Relaxed structures: MnFeBr4

A uniaxial stress strained a sheet of MnFeBr4 in its plane, at right angles to a shortest lattice vector. Positive strain is tensile. The atoms and the rest of the lattice relaxed, so that the only stress is the imposed one.

A sheet of MnFeBr4, +1% uniaxial strain in its plane, at right angles to a shortest lattice vector, spin-polarized, relaxed in PBEsol:
6
Lattice="6.5413 0 0 0 3.7037 0 0 0 15.9839" pbc="T T F"
Br 2.215 0 6.517
Br 5.403 1.852 6.498
Mn 0 0 7.992
Fe 3.271 1.852 7.992
Br 4.326 0 9.467
Br 1.138 1.852 9.486

A sheet of MnFeBr4, +2% uniaxial strain in its plane, at right angles to a shortest lattice vector, spin-polarized, relaxed in PBEsol:
6
Lattice="6.6061 0 0 0 3.6949 0 0 0 15.9839" pbc="T T F"
Br 2.236 0 6.523
Br 5.454 1.847 6.504
Mn 0 0 7.992
Fe 3.303 1.847 7.992
Br 4.37 0 9.461
Br 1.152 1.847 9.479

A sheet of MnFeBr4, +4% uniaxial strain in its plane, at right angles to a shortest lattice vector, spin-polarized, relaxed in PBEsol:
6
Lattice="6.7356 0 0 0 3.6787 0 0 0 15.9839" pbc="T T F"
Br 2.28 0 6.534
Br 5.558 1.839 6.518
Mn 0 0 7.992
Fe 3.368 1.839 7.992
Br 4.456 0 9.45
Br 1.178 1.839 9.466

A sheet of MnFeBr4, +4% uniaxial strain in its plane, at right angles to a shortest lattice vector, other dimensions held, spin-polarized, relaxed in PBEsol:
6
Lattice="6.7356 0 0 0 3.7129 0 0 0 15.9839" pbc="T T F"
Br 2.283 0 6.541
Br 5.561 1.856 6.526
Mn 0 0 7.992
Fe 3.368 1.856 7.992
Br 4.453 0 9.443
Br 1.175 1.856 9.458
